Relaxed structures: SrPd2Ga3

The amount of Zr in SrPd2Ga3 was varied, by putting it in place of one Sr atom in cells of 36 and 24 atoms. In each cell the atoms and the lattice relaxed.

SrPd2Ga3 (P6/mmm), relaxed in PBEsol (our DFT code):
{"group": "P6/mmm", "cell": {"a": 5.491, "c": 4.191}, "sites": [["Ga", "3g", 0, 0.5, 0.5], ["Pd", "2c", "1/3", "2/3", 0], ["Sr", "1a", 0, 0, 0]]}

SrPd2Ga3 (P6/mmm), relaxed in GAM (VASP):
{"group": "P6/mmm", "cell": {"a": 5.537, "c": 4.426}, "sites": [["Ga", "3g", 0, 0.5, 0.5], ["Pd", "2c", "1/3", "2/3", 0], ["Sr", "1a", 0, 0, 0]]}

SrPd2Ga3 (P6/mmm), relaxed in HSE06 (our DFT code):
{"group": "P6/mmm", "cell": {"a": 5.551, "c": 4.23}, "sites": [["Ga", "3g", 0, 0.5, 0.5], ["Pd", "2c", "1/3", "2/3", 0], ["Sr", "1a", 0, 0, 0]]}

Zr substituting for Sr in SrPd2Ga3 (P6/mmm), 16.7% Zr, relaxed in r2SCAN (our DFT code):
{"group": "R-3m", "cell": {"a": 9.472, "c": 25.261}, "sites": [["Ga", "18h", 0.0007, 0.5004, 0.9172], ["Ga", "18h", 0.0111, 0.5055, 0.5834], ["Ga", "18h", 0.0127, 0.5063, 0.7496], ["Pd", "18f", 0, 0.3289, 0], ["Pd", "18g", 0, 0.3308, 0.5], ["Sr", "3b", 0, 0, 0.5], ["Sr", "6c", 0, 0, 0.1677], ["Sr", "6c", 0, 0, 0.3334], ["Zr", "3a", 0, 0, 0]]}

Zr substituting for Sr in SrPd2Ga3 (P6/mmm), 16.7% Zr, relaxed in PBEsol (our DFT code):
{"group": "R-3m", "cell": {"a": 9.411, "c": 25.091}, "sites": [["Ga", "18h", 0.0003, 0.5002, 0.9174], ["Ga", "18h", 0.0096, 0.5048, 0.5832], ["Ga", "18h", 0.0128, 0.5064, 0.7498], ["Pd", "18f", 0, 0.328, 0], ["Pd", "18g", 0, 0.3308, 0.5], ["Sr", "3b", 0, 0, 0.5], ["Sr", "6c", 0, 0, 0.1676], ["Sr", "6c", 0, 0, 0.3334], ["Zr", "3a", 0, 0, 0]]}

Zr substituting for Sr in SrPd2Ga3 (P6/mmm), 16.7% Zr, relaxed in GAM (VASP):
{"group": "R-3m", "cell": {"a": 9.501, "c": 26.271}, "sites": [["Ga", "18h", 0.0001, 0.5, 0.083], ["Ga", "18h", 0.0084, 0.5042, 0.5837], ["Ga", "18h", 0.0098, 0.5049, 0.7496], ["Pd", "18f", 0, 0.3284, 0], ["Pd", "18g", 0, 0.333, 0.5], ["Sr", "3b", 0, 0, 0.5], ["Sr", "6c", 0, 0, 0.1653], ["Sr", "6c", 0, 0, 0.3335], ["Zr", "3a", 0, 0, 0]]}

Zr substituting for Sr in SrPd2Ga3 (P6/mmm), 16.7% Zr, relaxed in HSE06 (our DFT code):
{"group": "R-3m", "cell": {"a": 9.53, "c": 25.188}, "sites": [["Ga", "18h", 0.0015, 0.5008, 0.9168], ["Ga", "18h", 0.0137, 0.5068, 0.5838], ["Ga", "18h", 0.015, 0.5075, 0.7493], ["Pd", "18f", 0, 0.3322, 0], ["Pd", "18g", 0, 0.3307, 0.5], ["Sr", "3b", 0, 0, 0.5], ["Sr", "6c", 0, 0, 0.1676], ["Sr", "6c", 0, 0, 0.3336], ["Zr", "3a", 0, 0, 0]]}

Zr substituting for Sr in SrPd2Ga3 (P6/mmm), 25% Zr, relaxed in r2SCAN (our DFT code):
{"group": "Fmmm", "cell": {"a": 8.465, "b": 10.862, "c": 18.748}, "sites": [["Ga", "8d", 0.25, 0, 0.25], ["Ga", "8e", 0.25, 0.25, 0], ["Ga", "32p", 0.2495, 0.122, 0.3794], ["Pd", "8i", 0, 0, 0.1623], ["Pd", "8i", 0, 0, 0.3323], ["Pd", "16m", 0, 0.2413, 0.0809], ["Sr", "4b", 0, 0, 0.5], ["Sr", "8c", 0, 0.25, 0.25], ["Zr", "4a", 0, 0, 0]]}

Zr substituting for Sr in SrPd2Ga3 (P6/mmm), 25% Zr, relaxed in PBEsol (our DFT code):
{"group": "Fmmm", "cell": {"a": 8.403, "b": 10.801, "c": 18.639}, "sites": [["Ga", "8d", 0.25, 0, 0.25], ["Ga", "8e", 0.25, 0.25, 0], ["Ga", "32p", 0.2488, 0.1222, 0.3792], ["Pd", "8i", 0, 0, 0.1621], ["Pd", "8i", 0, 0, 0.3322], ["Pd", "16m", 0, 0.2412, 0.0809], ["Sr", "4b", 0, 0, 0.5], ["Sr", "8c", 0, 0.25, 0.25], ["Zr", "4a", 0, 0, 0]]}

Zr substituting for Sr in SrPd2Ga3 (P6/mmm), 25% Zr, relaxed in GAM (VASP):
{"group": "Fmmm", "cell": {"a": 8.739, "b": 10.92, "c": 18.871}, "sites": [["Ga", "8d", 0.25, 0, 0.25], ["Ga", "8e", 0.25, 0.25, 0], ["Ga", "32p", 0.2485, 0.122, 0.1203], ["Pd", "8i", 0, 0, 0.1634], ["Pd", "8i", 0, 0, 0.3331], ["Pd", "16m", 0, 0.246, 0.0816], ["Sr", "4b", 0, 0, 0.5], ["Sr", "8c", 0, 0.25, 0.25], ["Zr", "4a", 0, 0, 0]]}

Zr substituting for Sr in SrPd2Ga3 (P6/mmm), 25% Zr, relaxed in HSE06 (our DFT code):
{"group": "Fmmm", "cell": {"a": 8.46, "b": 10.908, "c": 18.832}, "sites": [["Ga", "8d", 0.25, 0, 0.25], ["Ga", "8e", 0.25, 0.25, 0], ["Ga", "32p", 0.2496, 0.1215, 0.1199], ["Pd", "8i", 0, 0, 0.163], ["Pd", "8i", 0, 0, 0.3322], ["Pd", "16m", 0, 0.2419, 0.0812], ["Sr", "4b", 0, 0, 0.5], ["Sr", "8c", 0, 0.25, 0.25], ["Zr", "4a", 0, 0, 0]]}
